Relaxed structures: Sc2Pt3CuSi4

In Sc2Pt3CuSi4, one Pt atom in 12 (12-fold site) was replaced by Co or Ag. All runs used one cell of 40 atoms, in which the atoms and the lattice relaxed.

Sc2Pt3CuSi4 (P-4m2), relaxed in HSE06:
{"group": "P-4m2", "cell": {"a": 3.895, "c": 10.439}, "sites": [["Cu", "1b", 0.5, 0.5, 0], ["Pt", "1a", 0, 0, 0], ["Pt", "2g", 0, 0.5, 0.6367], ["Sc", "2g", 0, 0.5, 0.2328], ["Si", "1c", 0.5, 0.5, 0.5], ["Si", "1d", 0, 0, 0.5], ["Si", "2g", 0, 0.5, 0.8617]]}

Sc2Pt3CuSi4 (P-4m2), relaxed in HISS:
{"group": "P-4m2", "cell": {"a": 3.875, "c": 10.443}, "sites": [["Cu", "1b", 0.5, 0.5, 0], ["Pt", "1a", 0, 0, 0], ["Pt", "2g", 0, 0.5, 0.637], ["Sc", "2g", 0, 0.5, 0.2325], ["Si", "1c", 0.5, 0.5, 0.5], ["Si", "1d", 0, 0, 0.5], ["Si", "2g", 0, 0.5, 0.8614]]}

Co substituting for Pt (12-fold site) in Sc2Pt3CuSi4 (P-4m2), 1 in 12, relaxed in r2SCAN:
{"group": "I-4m2", "cell": {"a": 7.767, "c": 20.821}, "sites": [["Co", "2a", 0, 0, 0], ["Cu", "8g", 0.2472, 0.2472, 0], ["Pt", "2b", 0, 0, 0.5], ["Pt", "4f", 0, 0.5, 0.501], ["Pt", "8i", 0, 0.2489, 0.3184], ["Pt", "8i", 0, 0.2508, 0.8202], ["Sc", "8i", 0, 0.2481, 0.1139], ["Sc", "8i", 0, 0.2545, 0.6147], ["Si", "2c", 0, 0.5, 0.25], ["Si", "2d", 0, 0.5, 0.75], ["Si", "4e", 0, 0, 0.249], ["Si", "8h", 0.2488, 0.2512, 0.75], ["Si", "8i", 0, 0.2364, 0.934], ["Si", "8i", 0, 0.2498, 0.4313]]}

Co substituting for Pt (12-fold site) in Sc2Pt3CuSi4 (P-4m2), 1 in 12, relaxed in PBEsol:
{"group": "I-4m2", "cell": {"a": 7.674, "c": 21.014}, "sites": [["Co", "2a", 0, 0, 0], ["Cu", "8g", 0.2475, 0.2475, 0], ["Pt", "2b", 0, 0, 0.5], ["Pt", "4f", 0, 0.5, 0.5009], ["Pt", "8i", 0, 0.2486, 0.3192], ["Pt", "8i", 0, 0.2509, 0.8211], ["Sc", "8i", 0, 0.2489, 0.1124], ["Sc", "8i", 0, 0.2547, 0.6128], ["Si", "2c", 0, 0.5, 0.25], ["Si", "2d", 0, 0.5, 0.75], ["Si", "4e", 0, 0, 0.2487], ["Si", "8h", 0.2487, 0.2513, 0.75], ["Si", "8i", 0, 0.2365, 0.9336], ["Si", "8i", 0, 0.2499, 0.4308]]}

Co substituting for Pt (12-fold site) in Sc2Pt3CuSi4 (P-4m2), 1 in 12, relaxed in HSE06:
{"group": "I-4m2", "cell": {"a": 7.751, "c": 20.848}, "sites": [["Co", "2a", 0, 0, 0], ["Cu", "8g", 0.2469, 0.2469, 0], ["Pt", "2b", 0, 0, 0.5], ["Pt", "4f", 0, 0.5, 0.5011], ["Pt", "8i", 0, 0.249, 0.3184], ["Pt", "8i", 0, 0.2506, 0.8201], ["Sc", "8i", 0, 0.2488, 0.115], ["Sc", "8i", 0, 0.255, 0.6154], ["Si", "2c", 0, 0.5, 0.25], ["Si", "2d", 0, 0.5, 0.75], ["Si", "4e", 0, 0, 0.2492], ["Si", "8h", 0.2488, 0.2512, 0.75], ["Si", "8i", 0, 0.2357, 0.9337], ["Si", "8i", 0, 0.2498, 0.4309]]}

Co substituting for Pt (12-fold site) in Sc2Pt3CuSi4 (P-4m2), 1 in 12, relaxed in HISS:
{"group": "I-4m2", "cell": {"a": 7.681, "c": 21.0}, "sites": [["Co", "2a", 0, 0, 0], ["Cu", "8g", 0.2462, 0.2462, 0], ["Pt", "2b", 0, 0, 0.5], ["Pt", "4f", 0, 0.5, 0.5005], ["Pt", "8i", 0, 0.2499, 0.3192], ["Pt", "8i", 0, 0.2501, 0.8199], ["Sc", "8i", 0, 0.2477, 0.1135], ["Sc", "8i", 0, 0.2549, 0.6149], ["Si", "2c", 0, 0.5, 0.25], ["Si", "2d", 0, 0.5, 0.75], ["Si", "4e", 0, 0, 0.2498], ["Si", "8h", 0.2497, 0.2503, 0.75], ["Si", "8i", 0, 0.2394, 0.9326], ["Si", "8i", 0, 0.2497, 0.4305]]}

Ag substituting for Pt (12-fold site) in Sc2Pt3CuSi4 (P-4m2), 1 in 12, relaxed in r2SCAN:
{"group": "I-4m2", "cell": {"a": 7.793, "c": 21.001}, "sites": [["Ag", "2a", 0, 0, 0], ["Cu", "8g", 0.2495, 0.2495, 0], ["Pt", "2b", 0, 0, 0.5], ["Pt", "4f", 0, 0.5, 0.0005], ["Pt", "8i", 0, 0.2487, 0.8168], ["Pt", "8i", 0, 0.2517, 0.3196], ["Sc", "8i", 0, 0.2479, 0.6154], ["Sc", "8i", 0, 0.2499, 0.1154], ["Si", "2c", 0, 0.5, 0.25], ["Si", "2d", 0, 0.5, 0.75], ["Si", "4e", 0, 0, 0.2518], ["Si", "8h", 0.2477, 0.2523, 0.25], ["Si", "8i", 0, 0.25, 0.4317], ["Si", "8i", 0, 0.2572, 0.9288]]}

Ag substituting for Pt (12-fold site) in Sc2Pt3CuSi4 (P-4m2), 1 in 12, relaxed in PBEsol:
{"group": "I-4m2", "cell": {"a": 7.709, "c": 21.144}, "sites": [["Ag", "2a", 0, 0, 0], ["Cu", "8g", 0.25, 0.25, 0], ["Pt", "2b", 0, 0, 0.5], ["Pt", "4f", 0, 0.5, 0.0007], ["Pt", "8i", 0, 0.2489, 0.818], ["Pt", "8i", 0, 0.2514, 0.3202], ["Sc", "8i", 0, 0.2482, 0.6139], ["Sc", "8i", 0, 0.2497, 0.114], ["Si", "2c", 0, 0.5, 0.25], ["Si", "2d", 0, 0.5, 0.75], ["Si", "4e", 0, 0, 0.2515], ["Si", "8h", 0.2482, 0.2518, 0.25], ["Si", "8i", 0, 0.2499, 0.4312], ["Si", "8i", 0, 0.2564, 0.9289]]}

Ag substituting for Pt (12-fold site) in Sc2Pt3CuSi4 (P-4m2), 1 in 12, relaxed in HISS:
{"group": "I-4m2", "cell": {"a": 7.738, "c": 21.062}, "sites": [["Ag", "2a", 0, 0, 0], ["Cu", "8g", 0.249, 0.249, 0], ["Pt", "2b", 0, 0, 0.5], ["Pt", "4f", 0, 0.5, 0.0002], ["Pt", "8i", 0, 0.2479, 0.8161], ["Pt", "8i", 0, 0.2525, 0.3203], ["Sc", "8i", 0, 0.2469, 0.6162], ["Sc", "8i", 0, 0.2506, 0.1161], ["Si", "2c", 0, 0.5, 0.25], ["Si", "2d", 0, 0.5, 0.75], ["Si", "4e", 0, 0, 0.2526], ["Si", "8h", 0.2465, 0.2535, 0.25], ["Si", "8i", 0, 0.2502, 0.4316], ["Si", "8i", 0, 0.259, 0.9276]]}
